Relaxed structures: MoNbS2Se2

In MoNbS2Se2, every Mo atom was replaced by V, Ta, W or Pt. Each began in the structure of MoNbS2Se2, and the atoms and the lattice relaxed within its symmetry.

VNbS2Se2 (P3m1), held on the lattice of MoNbS2Se2, spin-polarized, relaxed in PBE+D3(BJ) (GPAW):
{"group": "P3m1", "cell": {"a": 3.283, "c": 12.249}, "sites": [["Nb", "1c", "2/3", "1/3", 0.2441], ["S", "1a", 0, 0, 0.118], ["S", "1c", "2/3", "1/3", 0.629], ["Se", "1a", 0, 0, 0.3876], ["Se", "1c", "2/3", "1/3", 0.8778], ["V", "1a", 0, 0, 0.7434]]}
